Relaxed structures: Cu2GeSe2Te

Films of Cu2GeSe2Te with (100) faces were cut to different thicknesses. Each has the bulk's composition, and bare surfaces. Indices refer to the conventional cell of the ordered crystal (Imm2). The in-plane lattice was held at the bulk's, and all atoms relaxed.

The (100) surface of Cu2GeSe2Te (Imm2), 4.0 Å film, relaxed in r2SCAN (VASP):
12
Lattice="11.9359 0 0 0 5.7312 0 0 0 15.0245" pbc="T T F"
Te 0 1.495 6.258
Se 3.979 1.544 6.332
Se 7.957 1.544 6.332
Ge 5.968 2.418 7.166
Cu 2.093 2.61 7.2
Cu 9.843 2.61 7.2
Cu 3.875 5.476 7.825
Cu 8.061 5.476 7.825
Ge 0 5.284 7.858
Se 1.989 4.41 8.692
Se 9.947 4.41 8.692
Te 5.968 4.36 8.767

The (100) surface of Cu2GeSe2Te (Imm2), 4.0 Å film, relaxed in PBEsol (GPAW):
12
Lattice="11.8726 0 0 0 5.6861 0 0 0 15.0245" pbc="T T F"
Te 0 1.487 6.286
Se 3.919 1.529 6.3
Se 7.954 1.529 6.3
Ge 5.936 2.38 7.136
Cu 2.07 2.6 7.218
Cu 9.802 2.6 7.218
Cu 3.866 5.443 7.807
Cu 8.007 5.443 7.807
Ge 0 5.223 7.889
Te 5.936 4.33 8.738
Se 2.018 4.372 8.724
Se 9.855 4.372 8.724

The (100) surface of Cu2GeSe2Te (Imm2), 6.1 Å film, relaxed in r2SCAN (VASP):
18
Lattice="11.9359 0 0 0 5.7312 0 0 0 17.0489" pbc="T T F"
Te 0 1.34 6.331
Se 3.941 1.362 6.3
Se 7.995 1.362 6.3
Cu 2.103 2.545 7.123
Cu 9.833 2.545 7.123
Ge 5.968 2.139 7.197
Cu 3.817 0.427 8.524
Cu 8.119 0.427 8.524
Se 2.068 4.414 8.524
Te 5.968 4.437 8.524
Se 9.867 4.414 8.524
Ge 0 5.691 8.524
Ge 5.968 2.139 9.852
Cu 2.103 2.545 9.926
Cu 9.833 2.545 9.926
Te 0 1.34 10.718
Se 3.941 1.362 10.749
Se 7.995 1.362 10.749

The (100) surface of Cu2GeSe2Te (Imm2), 6.1 Å film, relaxed in PBEsol (GPAW):
18
Lattice="11.8726 0 0 0 5.6861 0 0 0 17.0489" pbc="T T F"
Te 0 1.325 6.339
Se 3.905 1.344 6.289
Se 7.968 1.344 6.289
Ge 5.936 2.139 7.204
Cu 2.085 2.491 7.163
Cu 9.787 2.491 7.163
Cu 3.807 0.464 8.524
Cu 8.065 0.464 8.524
Se 2.092 4.383 8.524
Se 9.781 4.383 8.524
Te 5.936 4.465 8.524
Ge 0 5.631 8.524
Ge 5.936 2.139 9.845
Cu 2.085 2.491 9.886
Cu 9.787 2.491 9.886
Te 0 1.325 10.71
Se 3.905 1.344 10.76
Se 7.968 1.344 10.76

The (100) surface of Cu2GeSe2Te (Imm2), 8.1 Å film, relaxed in r2SCAN (VASP):
24
Lattice="11.9359 0 0 0 5.7312 0 0 0 19.0734" pbc="T T F"
Te 0 1.363 6.19
Se 3.961 1.322 6.294
Se 7.975 1.322 6.294
Cu 2.099 2.494 7.093
Cu 9.837 2.494 7.093
Ge 5.968 2.08 7.182
Ge 0 5.58 8.258
Cu 3.934 0.274 8.458
Cu 8.002 0.274 8.458
Se 2.064 4.351 8.524
Se 9.872 4.351 8.524
Te 5.968 4.269 8.629
Te 0 1.404 10.444
Se 3.904 1.486 10.55
Se 8.032 1.486 10.55
Cu 2.034 3.139 10.616
Cu 9.902 3.139 10.616
Ge 5.968 2.714 10.816
Ge 0 4.946 11.891
Cu 3.869 5.36 11.981
Cu 8.067 5.36 11.981
Se 2.007 4.187 12.779
Se 9.929 4.187 12.779
Te 5.968 4.228 12.883

The (100) surface of Cu2GeSe2Te (Imm2), 8.1 Å film, relaxed in PBEsol (GPAW):
24
Lattice="11.8726 0 0 0 5.6861 0 0 0 19.0734" pbc="T T F"
Te 0 1.407 6.196
Se 3.924 1.291 6.295
Se 7.949 1.291 6.295
Cu 2.099 2.477 7.123
Cu 9.773 2.477 7.123
Ge 5.936 1.929 7.352
Ge 0 5.575 8.258
Cu 3.95 0.285 8.465
Cu 7.923 0.285 8.465
Se 2.083 4.336 8.533
Se 9.789 4.336 8.533
Te 5.936 4.249 8.632
Te 0 1.406 10.442
Se 3.853 1.493 10.54
Se 8.02 1.493 10.54
Cu 1.986 3.128 10.608
Cu 9.886 3.128 10.608
Ge 5.936 2.732 10.815
Ge 0 4.772 11.721
Cu 3.837 5.32 11.95
Cu 8.036 5.32 11.95
Se 2.012 4.134 12.779
Se 9.86 4.134 12.779
Te 5.936 4.25 12.877
